Relaxed structures: Pb3Cd2S5

In Pb3Cd2S5, every Pb atom was replaced by Mg, Sn or Hg. Each began in the structure of Pb3Cd2S5, and the atoms and the lattice relaxed within its symmetry.

Mg3Cd2S5 (R3m), relaxed in r2SCAN+rVV10 (VASP):
{"group": "R3m", "cell": {"a": 3.822, "c": 48.497}, "sites": [["Cd", "3a", 0, 0, 0.1387], ["Cd", "3a", 0, 0, 0.2749], ["Mg", "3a", 0, 0, 0.0047], ["Mg", "3a", 0, 0, 0.7328], ["Mg", "3a", 0, 0, 0.869], ["S", "3a", 0, 0, 0.0889], ["S", "3a", 0, 0, 0.2251], ["S", "3a", 0, 0, 0.3634], ["S", "3a", 0, 0, 0.5001], ["S", "3a", 0, 0, 0.6363]]}

Mg3Cd2S5 (R3m), relaxed in rev-vdW-DF2 (VASP):
{"group": "R3m", "cell": {"a": 3.839, "c": 48.641}, "sites": [["Cd", "3a", 0, 0, 0.5275], ["Cd", "3a", 0, 0, 0.6637], ["Mg", "3a", 0, 0, 0.0695], ["Mg", "3a", 0, 0, 0.7976], ["Mg", "3a", 0, 0, 0.9333], ["S", "3a", 0, 0, 0.1658], ["S", "3a", 0, 0, 0.3021], ["S", "3a", 0, 0, 0.4389], ["S", "3a", 0, 0, 0.5774], ["S", "3a", 0, 0, 0.7136]]}

Sn3Cd2S5 (R3m), relaxed in rev-vdW-DF2 (VASP):
{"group": "R3m", "cell": {"a": 4.097, "c": 52.976}, "sites": [["Cd", "3a", 0, 0, 0.1425], ["Cd", "3a", 0, 0, 0.2761], ["S", "3a", 0, 0, 0.0945], ["S", "3a", 0, 0, 0.2281], ["S", "3a", 0, 0, 0.3627], ["S", "3a", 0, 0, 0.4951], ["S", "3a", 0, 0, 0.6287], ["Sn", "3a", 0, 0, 0.0022], ["Sn", "3a", 0, 0, 0.7353], ["Sn", "3a", 0, 0, 0.8688]]}

Hg3Cd2S5 (R3m), unstable to distortion according to a learned potential, relaxed in r2SCAN+rVV10 (VASP):
{"group": "R3m", "cell": {"a": 4.138, "c": 48.055}, "sites": [["Cd", "3a", 0, 0, 0.34], ["Cd", "3a", 0, 0, 0.4747], ["Hg", "3a", 0, 0, 0.0717], ["Hg", "3a", 0, 0, 0.2054], ["Hg", "3a", 0, 0, 0.9369], ["S", "3a", 0, 0, 0.2862], ["S", "3a", 0, 0, 0.4209], ["S", "3a", 0, 0, 0.5574], ["S", "3a", 0, 0, 0.6914], ["S", "3a", 0, 0, 0.826]]}

Hg3Cd2S5 (R3m), unstable to distortion according to a learned potential, relaxed in rev-vdW-DF2 (VASP):
{"group": "R3m", "cell": {"a": 4.14, "c": 48.496}, "sites": [["Cd", "3a", 0, 0, 0.142], ["Cd", "3a", 0, 0, 0.2769], ["Hg", "3a", 0, 0, 0.0069], ["Hg", "3a", 0, 0, 0.7378], ["Hg", "3a", 0, 0, 0.8729], ["S", "3a", 0, 0, 0.0889], ["S", "3a", 0, 0, 0.2238], ["S", "3a", 0, 0, 0.3608], ["S", "3a", 0, 0, 0.4947], ["S", "3a", 0, 0, 0.6295]]}

Hg3Cd2S5 (R3m), held on the lattice of Pb3Cd2S5, relaxed in r2SCAN+rVV10 (VASP):
{"group": "R3m", "cell": {"a": 4.141, "c": 53.431}, "sites": [["Cd", "3a", 0, 0, 0.5266], ["Cd", "3a", 0, 0, 0.6598], ["Hg", "3a", 0, 0, 0.0582], ["Hg", "3a", 0, 0, 0.7923], ["Hg", "3a", 0, 0, 0.9251], ["S", "3a", 0, 0, 0.1787], ["S", "3a", 0, 0, 0.3119], ["S", "3a", 0, 0, 0.4451], ["S", "3a", 0, 0, 0.5791], ["S", "3a", 0, 0, 0.7123]]}

Hg3Cd2S5 (R3m), held on the lattice of Pb3Cd2S5, relaxed in rev-vdW-DF2 (VASP):
{"group": "R3m", "cell": {"a": 4.159, "c": 53.546}, "sites": [["Cd", "3a", 0, 0, 0.7244], ["Cd", "3a", 0, 0, 0.8576], ["Hg", "3a", 0, 0, 0.1236], ["Hg", "3a", 0, 0, 0.2567], ["Hg", "3a", 0, 0, 0.9905], ["S", "3a", 0, 0, 0.3757], ["S", "3a", 0, 0, 0.5089], ["S", "3a", 0, 0, 0.6423], ["S", "3a", 0, 0, 0.7765], ["S", "3a", 0, 0, 0.9098]]}
